Relaxed structures: SrAl4O7

In SrAl4O7, one Al atom in 16 (site 1 of 2) was replaced by As, In or Hg. All runs used one cell of 48 atoms, in which the atoms and the lattice relaxed.

SrAl4O7 (C2/c), relaxed in r2SCAN+D4:
{"group": "C2/c", "cell": {"a": 13.023, "b": 9.005, "c": 5.535, "beta": 106.14}, "sites": [["Al", "8f", 0.1215, 0.4403, 0.2651], ["Al", "8f", 0.1684, 0.0869, 0.294], ["O", "4e", 0, 0.4745, 0.75], ["O", "8f", 0.1189, 0.0384, 0.5456], ["O", "8f", 0.1249, 0.2592, 0.1688], ["O", "8f", 0.1902, 0.4441, 0.5972], ["Sr", "4e", 0, 0.1896, 0.75]]}

As substituting for Al (site 1 of 2) in SrAl4O7 (C2/c), 1 in 16, relaxed in HSE06:
48
Lattice="-5.0512 -4.6073 -5.3218 -4.8507 4.509 -5.4256 8.1403 4.7994 -5.3622" pbc="T T T"
O -1.035 5.121 -13.156
O -1.27 2.439 -12.75
Al -0.809 3.885 -11.91
O -4.64 2.241 -11.681
O 1.832 6.948 -11.724
O 0.856 4.215 -11.282
O 1.664 0.506 -10.933
O -1.855 4.315 -10.573
O -0.988 1.377 -10.353
Al 0.586 1.099 -9.659
Al 1.264 4.177 -9.52
Sr 2.854 7.639 -9.544
Al -5.358 -0.658 -9.435
Sr -3.538 2.732 -9.43
O 2.778 5.014 -9.431
As -2.144 -0.697 -9.329
O -3.735 0.077 -9.285
Al 4.323 4.22 -9.267
Al -8.155 0.73 -9.151
Al -1.646 5.251 -9.132
O 1.197 2.563 -8.934
O -6.473 0.44 -8.582
O 0.051 5.146 -8.589
O 0.717 -0.11 -8.33
O -2.597 4.687 -7.813
O 4.752 4.363 -7.524
O -1.913 -0.657 -7.446
O -2.704 2.087 -7.069
Al 6.412 4.022 -6.962
Al -0.164 -0.712 -6.937
Al -6.14 0.493 -6.806
Al 0.51 5.193 -6.83
Sr -4.613 -2.899 -6.677
O -4.583 -0.278 -6.712
Sr 1.885 1.844 -6.704
O 2.118 4.552 -6.662
Al 3.622 5.492 -6.664
Al -3.024 0.469 -6.565
Al -2.296 3.655 -6.443
O -0.597 4.076 -5.907
O 0.04 0.42 -5.631
O -3.322 4.179 -5.137
O -2.636 0.418 -4.817
O -3.656 -2.226 -4.407
Al -0.964 0.76 -4.246
O 2.403 2.24 -4.155
O -0.628 2.34 -3.608
O -0.661 -0.364 -2.928

As substituting for Al (site 1 of 2) in SrAl4O7 (C2/c), 1 in 16, relaxed in PBEsol:
48
Lattice="-5.0441 -4.616 -5.3041 -4.8268 4.4952 -5.4045 8.1494 4.8094 -5.3646" pbc="T T T"
O -1.025 5.113 -13.123
O -1.241 2.419 -12.734
Al -0.789 3.866 -11.878
O 1.874 6.945 -11.673
O -4.572 2.225 -11.616
O 0.879 4.197 -11.252
O 1.689 0.524 -10.925
O -1.841 4.294 -10.537
O -0.995 1.357 -10.319
Al 0.604 1.099 -9.641
Al 1.28 4.184 -9.484
Sr 2.885 7.65 -9.528
Al -5.318 -0.664 -9.375
As -2.106 -0.683 -9.352
Sr -3.505 2.736 -9.396
O 2.793 5.045 -9.425
O -3.705 0.126 -9.261
Al 4.339 4.227 -9.281
Al -8.141 0.711 -9.115
Al -1.633 5.264 -9.107
O 1.202 2.564 -8.893
O 0.07 5.167 -8.556
O -6.453 0.441 -8.542
O 0.751 -0.128 -8.328
O -2.586 4.702 -7.778
O 4.77 4.35 -7.53
O -1.88 -0.687 -7.435
O -2.68 2.079 -7.081
Al 6.436 4.026 -6.966
Al -0.134 -0.725 -6.925
Al -6.117 0.473 -6.759
Al 0.533 5.179 -6.79
Sr -4.605 -2.918 -6.656
O -4.561 -0.326 -6.705
Sr 1.891 1.835 -6.688
O 2.143 4.499 -6.651
Al 3.633 5.476 -6.67
Al -3.001 0.45 -6.581
Al -2.276 3.641 -6.418
O -0.574 4.057 -5.875
O 0.072 0.432 -5.627
O -3.322 4.152 -5.113
O -2.62 0.42 -4.819
O -3.667 -2.237 -4.421
Al -0.945 0.762 -4.24
O 2.375 2.255 -4.195
O -0.615 2.337 -3.567
O -0.632 -0.381 -2.929

As substituting for Al (site 1 of 2) in SrAl4O7 (C2/c), 1 in 16, relaxed in r2SCAN:
48
Lattice="-5.0498 -4.613 -5.3254 -4.8308 4.5028 -5.4367 8.1183 4.8206 -5.3603" pbc="T T T"
O -1.04 5.132 -13.177
O -1.26 2.438 -12.748
Al -0.808 3.899 -11.929
O -4.618 2.24 -11.686
O 1.833 6.964 -11.728
O 0.856 4.227 -11.302
O 1.639 0.531 -10.937
O -1.851 4.324 -10.59
O -1.028 1.369 -10.331
Al 0.566 1.115 -9.654
Al 1.254 4.199 -9.537
Sr 2.859 7.65 -9.549
Al -5.342 -0.659 -9.449
Sr -3.509 2.712 -9.439
O 2.766 5.038 -9.439
As -2.139 -0.721 -9.337
O -3.719 0.085 -9.299
Al 4.307 4.239 -9.264
Al -8.138 0.725 -9.172
Al -1.653 5.255 -9.143
O 1.168 2.588 -8.94
O -6.452 0.452 -8.603
O 0.048 5.178 -8.606
O 0.719 -0.092 -8.327
O -2.586 4.672 -7.821
O 4.737 4.371 -7.521
O -1.904 -0.672 -7.445
O -2.683 2.072 -7.078
Al 6.398 4.044 -6.959
Al -0.158 -0.707 -6.935
Al -6.122 0.49 -6.826
Al 0.51 5.2 -6.845
Sr -4.609 -2.897 -6.692
O -4.57 -0.288 -6.73
Sr 1.864 1.871 -6.702
O 2.115 4.55 -6.678
Al 3.611 5.499 -6.656
Al -3.013 0.458 -6.568
Al -2.281 3.642 -6.451
O -0.58 4.068 -5.921
O 0.04 0.432 -5.632
O -3.307 4.171 -5.147
O -2.633 0.418 -4.817
O -3.658 -2.226 -4.42
Al -0.963 0.765 -4.244
O 2.333 2.237 -4.13
O -0.645 2.352 -3.608
O -0.652 -0.36 -2.927

As substituting for Al (site 1 of 2) in SrAl4O7 (C2/c), 1 in 16, relaxed in r2SCAN+D4:
48
Lattice="-5.039 -4.6038 -5.3136 -4.8117 4.4868 -5.4268 8.0906 4.8166 -5.3435" pbc="T T T"
O -1.04 5.126 -13.142
O -1.254 2.429 -12.718
Al -0.808 3.89 -11.902
O 1.827 6.949 -11.691
O -4.601 2.233 -11.649
O 0.853 4.213 -11.276
O 1.626 0.542 -10.912
O -1.849 4.31 -10.563
O -1.042 1.365 -10.296
Al 0.556 1.117 -9.628
Al 1.245 4.197 -9.514
Sr 2.853 7.633 -9.525
Al -5.32 -0.659 -9.424
Sr -3.494 2.699 -9.414
O 2.753 5.036 -9.418
As -2.128 -0.727 -9.322
O -3.701 0.091 -9.282
Al -8.112 0.719 -9.155
Al 4.29 4.234 -9.241
Al -1.655 5.244 -9.121
O 1.151 2.59 -8.912
O -6.427 0.459 -8.588
O 0.045 5.182 -8.586
O 0.719 -0.092 -8.308
O -2.578 4.659 -7.796
O 4.719 4.358 -7.5
O -1.895 -0.679 -7.433
O -2.669 2.061 -7.068
Al -0.155 -0.704 -6.916
Al 6.378 4.04 -6.94
Al -6.103 0.484 -6.812
Al 0.508 5.188 -6.828
Sr -4.601 -2.891 -6.679
O -4.555 -0.298 -6.723
Sr 1.852 1.876 -6.683
O 2.108 4.533 -6.665
Al -3.001 0.45 -6.559
Al 3.598 5.486 -6.636
Al -2.269 3.624 -6.434
O -0.571 4.05 -5.907
O 0.037 0.443 -5.623
O -3.294 4.148 -5.131
O -2.628 0.418 -4.808
O -3.652 -2.222 -4.42
Al -0.962 0.767 -4.233
O 2.301 2.233 -4.117
O -0.653 2.351 -3.59
O -0.647 -0.364 -2.924

In substituting for Al (site 1 of 2) in SrAl4O7 (C2/c), 1 in 16, relaxed in HSE06:
48
Lattice="-4.9707 -4.5322 -5.3394 -5.0249 4.5802 -5.3293 8.1674 4.5017 -5.339" pbc="T T T"
O -1.174 4.881 -13.09
O -1.198 2.226 -12.571
Al -0.857 3.731 -11.781
O -4.77 2.221 -11.628
O 1.778 6.74 -11.61
O 0.806 4.07 -11.155
O 1.779 0.29 -10.896
O -1.888 4.047 -10.407
O -0.909 0.694 -10.306
Al 0.706 0.807 -9.611
In -2.291 -0.556 -9.423
Al -5.502 -0.5 -9.414
Al 1.234 3.975 -9.4
Sr 2.711 7.391 -9.358
O -4.038 0.426 -9.319
Sr -3.875 2.892 -9.328
Al 4.357 3.978 -9.255
O 2.786 4.759 -9.229
Al -8.304 0.834 -9.086
Al -1.604 5.203 -9.11
O 1.161 2.328 -8.925
O -6.662 0.472 -8.473
O 0.05 4.93 -8.455
O 0.808 -0.324 -8.261
O -2.717 4.881 -7.795
O 4.761 4.046 -7.495
O -1.908 -0.54 -7.345
O -2.864 2.208 -7.063
Al -0.198 -0.798 -6.899
Al 6.432 3.737 -6.906
Sr -4.528 -2.806 -6.682
Al -6.201 0.589 -6.736
Sr 1.998 1.612 -6.701
Al 0.408 5.087 -6.678
Al 3.586 5.136 -6.692
O -4.636 -0.175 -6.596
Al -3.054 0.571 -6.547
O 2.009 4.346 -6.499
Al -2.495 3.78 -6.44
O -0.827 4.07 -5.849
O 0.097 0.312 -5.555
O -3.53 4.266 -5.109
O -2.643 0.526 -4.786
O 3.142 2.119 -4.59
O -3.624 -2.172 -4.399
Al -0.953 0.804 -4.238
O -0.538 2.372 -3.605
O -0.695 -0.296 -2.891

In substituting for Al (site 1 of 2) in SrAl4O7 (C2/c), 1 in 16, relaxed in PBEsol:
48
Lattice="-4.9532 -4.5305 -5.3131 -5.0183 4.5905 -5.303 8.1745 4.4962 -5.3428" pbc="T T T"
O -1.169 4.898 -13.044
O -1.177 2.235 -12.559
Al -0.847 3.733 -11.738
O -4.739 2.231 -11.56
O 1.814 6.748 -11.558
O 0.818 4.072 -11.105
O 1.826 0.305 -10.879
O -1.894 4.051 -10.369
O -0.884 0.718 -10.302
Al 0.734 0.813 -9.598
In -2.27 -0.548 -9.429
Al -5.477 -0.495 -9.347
O -4.015 0.456 -9.261
Sr -3.858 2.913 -9.295
Al 1.252 3.983 -9.347
Al 4.373 3.981 -9.274
Sr 2.714 7.418 -9.335
O 2.804 4.791 -9.169
Al -1.596 5.219 -9.073
Al -8.296 0.848 -9.038
O 1.192 2.327 -8.877
O -6.649 0.485 -8.42
O 0.058 4.939 -8.411
O 0.843 -0.34 -8.255
O -2.723 4.906 -7.759
O 4.782 4.028 -7.504
O -1.896 -0.558 -7.338
O -2.86 2.215 -7.073
Al -0.178 -0.805 -6.893
Al 6.454 3.73 -6.908
Sr -4.501 -2.818 -6.657
Al -6.188 0.594 -6.678
Sr 2.01 1.595 -6.682
Al 3.588 5.127 -6.728
Al -3.043 0.571 -6.556
Al 0.413 5.086 -6.63
O -4.627 -0.201 -6.536
O 2.013 4.313 -6.472
Al -2.499 3.782 -6.412
O -0.827 4.062 -5.813
O 0.127 0.323 -5.553
O -3.547 4.258 -5.081
O -2.626 0.545 -4.786
O 3.173 2.12 -4.611
O -3.614 -2.173 -4.41
Al -0.933 0.808 -4.233
O -0.515 2.369 -3.566
O -0.666 -0.31 -2.892

In substituting for Al (site 1 of 2) in SrAl4O7 (C2/c), 1 in 16, relaxed in r2SCAN:
48
Lattice="-4.9604 -4.5255 -5.3463 -5.0234 4.5843 -5.3373 8.1446 4.493 -5.3388" pbc="T T T"
O -1.193 4.883 -13.103
O -1.203 2.224 -12.586
Al -0.873 3.732 -11.795
O -4.766 2.221 -11.64
O 1.77 6.736 -11.624
O 0.791 4.066 -11.17
O 1.77 0.293 -10.903
O -1.901 4.052 -10.419
O -0.918 0.716 -10.307
Al 0.7 0.81 -9.617
In -2.296 -0.552 -9.425
Al -5.499 -0.491 -9.43
Al 1.223 3.975 -9.416
Sr 2.684 7.38 -9.363
O -4.041 0.44 -9.321
Sr -3.879 2.896 -9.337
Al 4.34 3.976 -9.251
O 2.772 4.761 -9.233
Al -8.302 0.844 -9.102
Al -1.609 5.206 -9.121
O 1.157 2.33 -8.929
O -6.659 0.481 -8.49
O 0.044 4.931 -8.466
O 0.797 -0.329 -8.271
O -2.722 4.886 -7.804
O 4.741 4.033 -7.489
O -1.919 -0.558 -7.338
O -2.861 2.205 -7.078
Al -0.203 -0.804 -6.905
Al 6.415 3.73 -6.906
Al -6.196 0.593 -6.754
Sr -4.514 -2.791 -6.693
Sr 1.987 1.621 -6.701
Al 0.4 5.081 -6.69
Al 3.572 5.13 -6.686
O -4.636 -0.176 -6.603
Al -3.054 0.572 -6.549
O 1.997 4.333 -6.495
Al -2.502 3.78 -6.45
O -0.832 4.063 -5.859
O 0.094 0.312 -5.562
O -3.538 4.266 -5.119
O -2.645 0.54 -4.786
O 3.156 2.121 -4.597
O -3.614 -2.163 -4.406
Al -0.952 0.808 -4.242
O -0.532 2.375 -3.609
O -0.694 -0.292 -2.895

In substituting for Al (site 1 of 2) in SrAl4O7 (C2/c), 1 in 16, relaxed in r2SCAN+D4:
48
Lattice="-4.946 -4.5107 -5.3361 -5.0122 4.5738 -5.3277 8.1176 4.4779 -5.3251" pbc="T T T"
O -1.2 4.876 -13.073
O -1.2 2.218 -12.567
Al -0.878 3.722 -11.77
O -4.755 2.216 -11.61
O 1.766 6.717 -11.595
O 0.783 4.052 -11.145
O 1.764 0.299 -10.883
O -1.904 4.037 -10.395
O -0.922 0.727 -10.286
Al 0.694 0.811 -9.598
Al -5.487 -0.487 -9.411
In -2.29 -0.547 -9.403
Al 1.215 3.966 -9.395
O -4.031 0.444 -9.3
Sr -3.873 2.889 -9.317
Sr 2.666 7.359 -9.341
Al 4.324 3.966 -9.231
O 2.76 4.753 -9.209
Al -8.284 0.846 -9.086
Al -1.611 5.195 -9.102
O 1.151 2.326 -8.903
O -6.644 0.487 -8.475
O 0.04 4.924 -8.449
O 0.789 -0.334 -8.26
O -2.721 4.879 -7.785
O 4.722 4.012 -7.47
O -1.919 -0.568 -7.319
O -2.851 2.197 -7.074
Al -0.204 -0.804 -6.89
Al 6.395 3.716 -6.89
Sr -4.498 -2.778 -6.681
Al -6.18 0.593 -6.742
Sr 1.976 1.622 -6.685
Al 0.395 5.065 -6.675
Al 3.558 5.114 -6.674
O -4.625 -0.179 -6.588
Al -3.048 0.569 -6.537
O 1.987 4.314 -6.48
Al -2.5 3.768 -6.438
O -0.832 4.045 -5.848
O 0.094 0.318 -5.555
O -3.534 4.248 -5.106
O -2.64 0.548 -4.776
O 3.148 2.116 -4.591
O -3.601 -2.154 -4.405
Al -0.949 0.808 -4.234
O -0.53 2.37 -3.595
O -0.691 -0.296 -2.894

Hg substituting for Al (site 1 of 2) in SrAl4O7 (C2/c), 1 in 16, spin-polarized, relaxed in HSE06:
48
Lattice="-4.9536 -4.4924 -5.3337 -5.079 4.6139 -5.3185 8.1505 4.4318 -5.318" pbc="T T T"
O -1.211 4.869 -13.064
O -1.28 2.223 -12.548
Al -0.903 3.717 -11.758
O -4.816 2.244 -11.62
O 1.717 6.716 -11.591
O 0.759 4.033 -11.123
O 1.77 0.265 -10.855
O -1.943 4.116 -10.406
O -0.928 0.78 -10.249
Al 0.667 0.785 -9.58
Hg -2.529 -0.736 -9.438
Al -5.543 -0.452 -9.385
Al 1.222 3.921 -9.378
O -4.092 0.536 -9.293
Sr -3.899 2.957 -9.321
Sr 2.609 7.366 -9.324
Al 4.329 3.955 -9.204
O 2.756 4.726 -9.219
Al -8.34 0.908 -9.082
Al -1.577 5.212 -9.082
O 1.199 2.287 -8.881
O -6.704 0.517 -8.464
O 0.044 4.866 -8.417
O 0.821 -0.337 -8.224
O -2.731 4.93 -7.796
O 4.725 4.021 -7.447
O -1.976 -0.602 -7.278
O -2.901 2.243 -7.059
Al -0.223 -0.818 -6.91
Al 6.401 3.685 -6.874
Sr -4.519 -2.76 -6.66
Al -6.242 0.636 -6.725
Sr 2.036 1.55 -6.7
O -4.68 -0.134 -6.615
Al -3.096 0.604 -6.552
Al 0.363 5.071 -6.648
Al 3.575 5.111 -6.587
O 1.965 4.293 -6.464
Al -2.543 3.816 -6.435
O -0.878 4.075 -5.821
O 0.067 0.304 -5.564
O -3.587 4.318 -5.123
O -2.667 0.563 -4.788
O 3.439 2.115 -4.615
O -3.612 -2.123 -4.377
Al -0.972 0.809 -4.242
O -0.534 2.376 -3.608
O -0.71 -0.28 -2.889

Hg substituting for Al (site 1 of 2) in SrAl4O7 (C2/c), 1 in 16, spin-polarized, relaxed in PBEsol:
48
Lattice="-4.9433 -4.484 -5.334 -5.0866 4.6238 -5.3177 8.128 4.4156 -5.3066" pbc="T T T"
O -1.246 4.882 -13.045
O -1.289 2.224 -12.556
Al -0.927 3.717 -11.743
O -4.808 2.257 -11.58
O 1.703 6.718 -11.551
O 0.734 4.028 -11.098
O 1.769 0.281 -10.854
O -1.982 4.109 -10.39
O -0.958 0.782 -10.246
Al 0.652 0.784 -9.576
Hg -2.536 -0.765 -9.444
Al -5.535 -0.445 -9.368
O -4.076 0.547 -9.309
Sr -3.918 2.964 -9.311
Al 1.198 3.926 -9.346
Sr 2.578 7.38 -9.307
Al 4.312 3.952 -9.212
O 2.738 4.751 -9.215
Al -8.343 0.93 -9.078
Al -1.608 5.221 -9.069
O 1.179 2.284 -8.853
O -6.699 0.544 -8.454
O 0.014 4.885 -8.401
O 0.828 -0.354 -8.227
O -2.77 4.952 -7.78
O 4.706 3.996 -7.447
O -1.97 -0.625 -7.243
O -2.919 2.248 -7.089
Al -0.221 -0.821 -6.898
Al 6.386 3.67 -6.865
Sr -4.496 -2.753 -6.663
Al -6.237 0.649 -6.705
Sr 2.022 1.553 -6.693
O -4.677 -0.148 -6.607
Al -3.083 0.603 -6.566
Al 0.346 5.07 -6.625
Al 3.546 5.093 -6.601
O 1.942 4.264 -6.529
Al -2.568 3.815 -6.428
O -0.9 4.059 -5.808
O 0.096 0.322 -5.561
O -3.62 4.31 -5.109
O -2.661 0.596 -4.791
O 3.445 2.098 -4.649
O -3.609 -2.115 -4.403
Al -0.96 0.814 -4.24
O -0.529 2.375 -3.569
O -0.692 -0.297 -2.897

Hg substituting for Al (site 1 of 2) in SrAl4O7 (C2/c), 1 in 16, spin-polarized, relaxed in r2SCAN:
48
Lattice="-4.9462 -4.4805 -5.3582 -5.0889 4.6208 -5.3429 8.1062 4.4132 -5.3068" pbc="T T T"
O -1.258 4.87 -13.094
O -1.304 2.218 -12.578
Al -0.942 3.716 -11.789
O -4.825 2.248 -11.649
O 1.668 6.709 -11.61
O 0.718 4.027 -11.151
O 1.728 0.266 -10.872
O -1.98 4.112 -10.433
O -0.977 0.783 -10.262
Al 0.626 0.781 -9.594
Hg -2.554 -0.772 -9.449
Al -5.554 -0.441 -9.435
Al 1.182 3.918 -9.406
O -4.098 0.532 -9.32
Sr -3.926 2.95 -9.343
Sr 2.551 7.352 -9.331
Al 4.29 3.949 -9.199
O 2.717 4.723 -9.239
Al -8.345 0.928 -9.126
Al -1.608 5.209 -9.111
O 1.156 2.286 -8.901
O -6.705 0.539 -8.509
O 0.01 4.872 -8.449
O 0.789 -0.341 -8.24
O -2.759 4.938 -7.819
O 4.677 4 -7.44
O -1.987 -0.62 -7.243
O -2.912 2.243 -7.086
Al -0.238 -0.82 -6.908
Al 6.356 3.671 -6.866
Al -6.243 0.65 -6.767
Sr -4.505 -2.731 -6.688
Sr 2.009 1.572 -6.713
Al 0.335 5.067 -6.682
O -4.684 -0.122 -6.634
Al -3.094 0.607 -6.56
Al 3.531 5.097 -6.584
Al -2.567 3.819 -6.458
O 1.927 4.284 -6.522
O -0.9 4.069 -5.845
O 0.069 0.309 -5.566
O -3.606 4.323 -5.141
O -2.672 0.588 -4.791
O 3.451 2.099 -4.635
O -3.606 -2.108 -4.394
Al -0.975 0.813 -4.247
O -0.545 2.382 -3.609
O -0.714 -0.279 -2.895

Hg substituting for Al (site 1 of 2) in SrAl4O7 (C2/c), 1 in 16, spin-polarized, relaxed in r2SCAN+D4:
48
Lattice="-4.93 -4.4644 -5.3476 -5.0786 4.61 -5.3312 8.0772 4.3937 -5.2911" pbc="T T T"
O -1.265 4.86 -13.061
O -1.306 2.21 -12.556
Al -0.95 3.703 -11.761
O -4.816 2.241 -11.615
O 1.653 6.685 -11.575
O 0.708 4.004 -11.123
O 1.719 0.27 -10.85
O -1.986 4.101 -10.407
O -0.982 0.795 -10.235
Al 0.62 0.779 -9.571
Hg -2.545 -0.77 -9.428
Al -5.54 -0.437 -9.411
Al 1.173 3.904 -9.38
O -4.086 0.533 -9.298
Sr -3.922 2.944 -9.322
Sr 2.531 7.326 -9.307
Al 4.271 3.936 -9.178
O 2.703 4.713 -9.217
Al -8.326 0.931 -9.108
Al -1.609 5.199 -9.09
O 1.153 2.276 -8.87
O -6.688 0.546 -8.491
O 0.005 4.859 -8.426
O 0.783 -0.35 -8.225
O -2.758 4.934 -7.798
O 4.655 3.978 -7.419
O -1.987 -0.63 -7.225
O -2.905 2.237 -7.082
Al -0.239 -0.822 -6.892
Al -6.229 0.649 -6.751
Al 6.331 3.652 -6.848
Sr -4.489 -2.718 -6.674
Sr 2.002 1.568 -6.692
Al 0.329 5.047 -6.662
O -4.674 -0.124 -6.621
Al 3.514 5.077 -6.567
Al -3.087 0.606 -6.549
O 1.916 4.26 -6.504
Al -2.566 3.808 -6.445
O -0.903 4.048 -5.829
O 0.069 0.312 -5.558
O -3.605 4.306 -5.128
O -2.667 0.598 -4.782
O 3.458 2.098 -4.627
O -3.591 -2.097 -4.393
Al -0.972 0.812 -4.238
O -0.542 2.374 -3.593
O -0.712 -0.286 -2.894
